Relaxed structures: SrSnO3

In SrSnO3, one Sn atom in 8 was replaced by Cr, Fe or Ta. All runs used one cell of 40 atoms, in which the atoms and the lattice relaxed.

SrSnO3 (Pnma), relaxed in r2SCANh:
{"group": "Pnma", "cell": {"a": 5.71, "b": 8.062, "c": 5.704}, "sites": [["O", "4c", 0.0126, 0.25, 0.9344], ["O", "8d", 0.2186, 0.0345, 0.2817], ["Sn", "4a", 0, 0, 0], ["Sr", "4c", 0.0255, 0.75, 0.5053]]}

Cr substituting for Sn in SrSnO3 (Pnma), 1 in 8, spin-polarized, relaxed in r2SCAN:
{"group": "P-1", "cell": {"a": 8.03, "b": 8.064, "c": 9.837, "alpha": 114.08, "beta": 114.02, "gamma": 90.09}, "sites": [["Cr", "1b", 0, 0, 0.5], ["O", "2i", 0.0114, 0.7418, 0.4743], ["O", "2i", 0.0205, 0.8061, 0.0399], ["O", "2i", 0.0973, 0.6588, 0.7508], ["O", "2i", 0.1441, 0.0972, 0.7379], ["O", "2i", 0.1977, 0.4826, 0.9653], ["O", "2i", 0.2272, 0.0119, 0.4769], ["O", "2i", 0.27, 0.4936, 0.5393], ["O", "2i", 0.3022, 0.0148, 0.0289], ["O", "2i", 0.329, 0.4016, 0.2504], ["O", "2i", 0.4012, 0.8365, 0.2519], ["O", "2i", 0.4882, 0.7001, 0.9729], ["O", "2i", 0.4934, 0.77, 0.5372], ["Sn", "1f", 0.5, 0, 0.5], ["Sn", "1g", 0, 0.5, 0.5], ["Sn", "1h", 0.5, 0.5, 0.5], ["Sn", "2i", 0.2482, 0.2506, 0.001], ["Sn", "2i", 0.2505, 0.7502, 0.0013], ["Sr", "2i", 0.131, 0.647, 0.257], ["Sr", "2i", 0.1354, 0.1353, 0.2582], ["Sr", "2i", 0.3515, 0.3607, 0.7469], ["Sr", "2i", 0.3576, 0.8662, 0.746]]}

Cr substituting for Sn in SrSnO3 (Pnma), 1 in 8, spin-polarized, relaxed in PBEsol:
{"group": "P-1", "cell": {"a": 8.039, "b": 8.042, "c": 9.821, "alpha": 114.04, "beta": 114.15, "gamma": 90.13}, "sites": [["Cr", "1h", 0.5, 0.5, 0.5], ["O", "2i", 0.0207, 0.3105, 0.043], ["O", "2i", 0.0498, 0.2727, 0.5433], ["O", "2i", 0.0716, 0.0953, 0.7493], ["O", "2i", 0.1509, 0.6709, 0.7487], ["O", "2i", 0.2337, 0.0209, 0.0421], ["O", "2i", 0.2465, 0.514, 0.4733], ["O", "2i", 0.272, 0.9938, 0.5438], ["O", "2i", 0.2748, 0.4831, 0.9669], ["O", "2i", 0.3461, 0.8346, 0.2501], ["O", "2i", 0.4111, 0.405, 0.2633], ["O", "2i", 0.4601, 0.2434, 0.4706], ["O", "2i", 0.4821, 0.1947, 0.9688], ["Sn", "1b", 0, 0, 0.5], ["Sn", "1f", 0.5, 0, 0.5], ["Sn", "1g", 0, 0.5, 0.5], ["Sn", "2i", 0.2466, 0.249, 0.9989], ["Sn", "2i", 0.2497, 0.7503, 0.9992], ["Sr", "2i", 0.1185, 0.6369, 0.2584], ["Sr", "2i", 0.1253, 0.1535, 0.2586], ["Sr", "2i", 0.3908, 0.3644, 0.7468], ["Sr", "2i", 0.3985, 0.8574, 0.7464]]}

Cr substituting for Sn in SrSnO3 (Pnma), 1 in 8, spin-polarized, relaxed in HSE06:
{"group": "P-1", "cell": {"a": 8.015, "b": 8.048, "c": 9.817, "alpha": 114.11, "beta": 114.07, "gamma": 90.02}, "sites": [["Cr", "1b", 0, 0, 0.5], ["O", "2i", 0.0105, 0.7419, 0.4737], ["O", "2i", 0.0206, 0.8062, 0.0401], ["O", "2i", 0.0974, 0.6596, 0.7506], ["O", "2i", 0.1439, 0.0967, 0.7366], ["O", "2i", 0.1973, 0.482, 0.9642], ["O", "2i", 0.2263, 0.011, 0.4766], ["O", "2i", 0.2702, 0.4945, 0.5397], ["O", "2i", 0.3022, 0.0149, 0.0287], ["O", "2i", 0.3285, 0.4018, 0.2504], ["O", "2i", 0.4007, 0.8356, 0.252], ["O", "2i", 0.4886, 0.7001, 0.9733], ["O", "2i", 0.4945, 0.7705, 0.5379], ["Sn", "1f", 0.5, 0, 0.5], ["Sn", "1g", 0, 0.5, 0.5], ["Sn", "1h", 0.5, 0.5, 0.5], ["Sn", "2i", 0.248, 0.2507, 0.0009], ["Sn", "2i", 0.2505, 0.7502, 0.0013], ["Sr", "2i", 0.131, 0.6475, 0.2573], ["Sr", "2i", 0.1355, 0.1351, 0.2583], ["Sr", "2i", 0.3513, 0.3605, 0.7469], ["Sr", "2i", 0.3575, 0.8662, 0.746]]}

Cr substituting for Sn in SrSnO3 (Pnma), 1 in 8, spin-polarized, relaxed in r2SCANh:
{"group": "P-1", "cell": {"a": 8.005, "b": 8.043, "c": 9.804, "alpha": 114.08, "beta": 114.02, "gamma": 90.12}, "sites": [["Cr", "1b", 0, 0, 0.5], ["O", "2i", 0.0102, 0.7424, 0.4754], ["O", "2i", 0.0201, 0.8048, 0.0392], ["O", "2i", 0.0972, 0.6569, 0.7507], ["O", "2i", 0.1429, 0.0977, 0.7372], ["O", "2i", 0.1991, 0.4829, 0.9661], ["O", "2i", 0.2273, 0.0102, 0.4773], ["O", "2i", 0.2696, 0.4952, 0.5387], ["O", "2i", 0.3003, 0.0141, 0.0273], ["O", "2i", 0.3304, 0.4011, 0.2503], ["O", "2i", 0.401, 0.8379, 0.252], ["O", "2i", 0.4887, 0.7017, 0.9739], ["O", "2i", 0.4947, 0.7696, 0.5362], ["Sn", "1f", 0.5, 0, 0.5], ["Sn", "1g", 0, 0.5, 0.5], ["Sn", "1h", 0.5, 0.5, 0.5], ["Sn", "2i", 0.2479, 0.2506, 0.0006], ["Sn", "2i", 0.2505, 0.7501, 0.0013], ["Sr", "2i", 0.1305, 0.6459, 0.2572], ["Sr", "2i", 0.1344, 0.1347, 0.2581], ["Sr", "2i", 0.3527, 0.3616, 0.7469], ["Sr", "2i", 0.3584, 0.8672, 0.7461]]}

Fe substituting for Sn in SrSnO3 (Pnma), 1 in 8, spin-polarized, relaxed in r2SCAN:
{"group": "P-1", "cell": {"a": 8.059, "b": 8.081, "c": 9.829, "alpha": 65.81, "beta": 65.87, "gamma": 89.93}, "sites": [["Fe", "1b", 0, 0, 0.5], ["O", "2i", 0.0155, 0.2972, 0.975], ["O", "2i", 0.0394, 0.2626, 0.4728], ["O", "2i", 0.09, 0.0941, 0.2688], ["O", "2i", 0.1522, 0.6625, 0.2484], ["O", "2i", 0.2277, 0.0154, 0.9726], ["O", "2i", 0.2316, 0.5087, 0.5387], ["O", "2i", 0.2574, 0.9878, 0.4745], ["O", "2i", 0.263, 0.4799, 0.0392], ["O", "2i", 0.3495, 0.8348, 0.7499], ["O", "2i", 0.422, 0.4032, 0.7497], ["O", "2i", 0.4538, 0.2304, 0.5379], ["O", "2i", 0.48, 0.1955, 0.0405], ["Sn", "1f", 0.5, 0, 0.5], ["Sn", "1g", 0, 0.5, 0.5], ["Sn", "1h", 0.5, 0.5, 0.5], ["Sn", "2i", 0.2504, 0.7498, 0.9993], ["Sn", "2i", 0.2543, 0.2521, 0.998], ["Sr", "2i", 0.1057, 0.6407, 0.7455], ["Sr", "2i", 0.1122, 0.1334, 0.7455], ["Sr", "2i", 0.3737, 0.3499, 0.2591], ["Sr", "2i", 0.3776, 0.8647, 0.2586]]}

Fe substituting for Sn in SrSnO3 (Pnma), 1 in 8, spin-polarized, relaxed in PBEsol:
{"group": "P-1", "cell": {"a": 8.057, "b": 8.074, "c": 9.806, "alpha": 114.15, "beta": 114.13, "gamma": 90.06}, "sites": [["Fe", "1h", 0.5, 0.5, 0.5], ["O", "2i", 0.0223, 0.3099, 0.0453], ["O", "2i", 0.0508, 0.2726, 0.5437], ["O", "2i", 0.0692, 0.0947, 0.7493], ["O", "2i", 0.1522, 0.6724, 0.7499], ["O", "2i", 0.237, 0.0228, 0.0447], ["O", "2i", 0.2422, 0.5125, 0.4723], ["O", "2i", 0.2709, 0.9922, 0.5445], ["O", "2i", 0.2741, 0.4822, 0.9678], ["O", "2i", 0.3465, 0.8307, 0.2482], ["O", "2i", 0.4127, 0.4086, 0.2705], ["O", "2i", 0.4576, 0.2359, 0.4694], ["O", "2i", 0.4824, 0.1972, 0.9718], ["Sn", "1b", 0, 0, 0.5], ["Sn", "1f", 0.5, 0, 0.5], ["Sn", "1g", 0, 0.5, 0.5], ["Sn", "2i", 0.2446, 0.2474, 0.997], ["Sn", "2i", 0.2497, 0.7501, 0.9991], ["Sr", "2i", 0.1203, 0.637, 0.2598], ["Sr", "2i", 0.1261, 0.1551, 0.2603], ["Sr", "2i", 0.3907, 0.3644, 0.7454], ["Sr", "2i", 0.3988, 0.8569, 0.7457]]}

Fe substituting for Sn in SrSnO3 (Pnma), 1 in 8, spin-polarized, relaxed in HSE06:
{"group": "P-1", "cell": {"a": 8.042, "b": 8.069, "c": 9.811, "alpha": 65.83, "beta": 65.91, "gamma": 89.99}, "sites": [["Fe", "1b", 0, 0, 0.5], ["O", "2i", 0.0155, 0.2971, 0.9753], ["O", "2i", 0.0396, 0.2637, 0.472], ["O", "2i", 0.0889, 0.0933, 0.2698], ["O", "2i", 0.1521, 0.6635, 0.2482], ["O", "2i", 0.2278, 0.0158, 0.9723], ["O", "2i", 0.2316, 0.5081, 0.5393], ["O", "2i", 0.2569, 0.9884, 0.4741], ["O", "2i", 0.2625, 0.4795, 0.0398], ["O", "2i", 0.3499, 0.8341, 0.7497], ["O", "2i", 0.423, 0.4034, 0.7495], ["O", "2i", 0.4543, 0.2299, 0.5385], ["O", "2i", 0.4796, 0.1954, 0.0411], ["Sn", "1f", 0.5, 0, 0.5], ["Sn", "1g", 0, 0.5, 0.5], ["Sn", "1h", 0.5, 0.5, 0.5], ["Sn", "2i", 0.2505, 0.75, 0.9991], ["Sn", "2i", 0.2548, 0.2527, 0.9972], ["Sr", "2i", 0.1051, 0.6407, 0.7457], ["Sr", "2i", 0.1121, 0.1341, 0.7453], ["Sr", "2i", 0.3734, 0.3495, 0.2592], ["Sr", "2i", 0.3773, 0.8648, 0.2589]]}

Fe substituting for Sn in SrSnO3 (Pnma), 1 in 8, spin-polarized, relaxed in r2SCANh:
{"group": "P-1", "cell": {"a": 8.032, "b": 8.055, "c": 9.8, "alpha": 65.8, "beta": 65.87, "gamma": 89.91}, "sites": [["Fe", "1b", 0, 0, 0.5], ["O", "2i", 0.0149, 0.2956, 0.976], ["O", "2i", 0.0381, 0.2622, 0.4736], ["O", "2i", 0.0905, 0.0945, 0.2687], ["O", "2i", 0.1519, 0.6609, 0.2485], ["O", "2i", 0.2282, 0.0149, 0.9738], ["O", "2i", 0.2322, 0.5082, 0.5375], ["O", "2i", 0.2569, 0.9883, 0.4751], ["O", "2i", 0.2625, 0.4804, 0.0382], ["O", "2i", 0.3501, 0.8362, 0.7498], ["O", "2i", 0.4201, 0.4028, 0.7498], ["O", "2i", 0.4555, 0.2309, 0.5368], ["O", "2i", 0.4804, 0.1969, 0.0396], ["Sn", "1f", 0.5, 0, 0.5], ["Sn", "1g", 0, 0.5, 0.5], ["Sn", "1h", 0.5, 0.5, 0.5], ["Sn", "2i", 0.2504, 0.7499, 0.9993], ["Sn", "2i", 0.2541, 0.2521, 0.9981], ["Sr", "2i", 0.1069, 0.6399, 0.7455], ["Sr", "2i", 0.1129, 0.1329, 0.7456], ["Sr", "2i", 0.3734, 0.351, 0.259], ["Sr", "2i", 0.3769, 0.8652, 0.2584]]}

Ta substituting for Sn in SrSnO3 (Pnma), 1 in 8, relaxed in r2SCAN:
{"group": "P-1", "cell": {"a": 8.135, "b": 8.135, "c": 9.947, "alpha": 114.05, "beta": 114.08, "gamma": 90.16}, "sites": [["O", "2i", 0.0194, 0.8019, 0.0394], ["O", "2i", 0.047, 0.7759, 0.5341], ["O", "2i", 0.0806, 0.5987, 0.7477], ["O", "2i", 0.1459, 0.1592, 0.7404], ["O", "2i", 0.225, 0.0129, 0.4674], ["O", "2i", 0.2324, 0.5147, 0.0303], ["O", "2i", 0.2634, 0.9813, 0.9609], ["O", "2i", 0.267, 0.4884, 0.5387], ["O", "2i", 0.3472, 0.3358, 0.2498], ["O", "2i", 0.4158, 0.9042, 0.2519], ["O", "2i", 0.4513, 0.7334, 0.4631], ["O", "2i", 0.4846, 0.7007, 0.9681], ["Sn", "1f", 0.5, 0, 0.5], ["Sn", "1g", 0, 0.5, 0.5], ["Sn", "1h", 0.5, 0.5, 0.5], ["Sn", "2i", 0.2486, 0.2486, 0.998], ["Sn", "2i", 0.2496, 0.7508, 0.9996], ["Sr", "2i", 0.1106, 0.1366, 0.2495], ["Sr", "2i", 0.1158, 0.636, 0.2462], ["Sr", "2i", 0.3884, 0.8565, 0.7511], ["Sr", "2i", 0.3955, 0.3672, 0.7537], ["Ta", "1b", 0, 0, 0.5]]}

Ta substituting for Sn in SrSnO3 (Pnma), 1 in 8, relaxed in PBEsol:
{"group": "P-1", "cell": {"a": 8.124, "b": 8.124, "c": 9.924, "alpha": 114.01, "beta": 113.97, "gamma": 90.38}, "sites": [["O", "2i", 0.0131, 0.2309, 0.4569], ["O", "2i", 0.0163, 0.7305, 0.0339], ["O", "2i", 0.0975, 0.5746, 0.7477], ["O", "2i", 0.1706, 0.1539, 0.7501], ["O", "2i", 0.1949, 0.9826, 0.9643], ["O", "2i", 0.2309, 0.9454, 0.4585], ["O", "2i", 0.278, 0.5511, 0.537], ["O", "2i", 0.3074, 0.5216, 0.0436], ["O", "2i", 0.3371, 0.3534, 0.2599], ["O", "2i", 0.4058, 0.9211, 0.2518], ["O", "2i", 0.4793, 0.7649, 0.9566], ["O", "2i", 0.4854, 0.2765, 0.5349], ["Sn", "1b", 0, 0, 0.5], ["Sn", "1f", 0.5, 0, 0.5], ["Sn", "1g", 0, 0.5, 0.5], ["Sn", "2i", 0.2509, 0.7496, 0.9995], ["Sn", "2i", 0.2514, 0.2512, 0.0016], ["Sr", "2i", 0.1358, 0.1013, 0.2462], ["Sr", "2i", 0.1403, 0.6132, 0.246], ["Sr", "2i", 0.3527, 0.8895, 0.7503], ["Sr", "2i", 0.3616, 0.3931, 0.7497], ["Ta", "1h", 0.5, 0.5, 0.5]]}
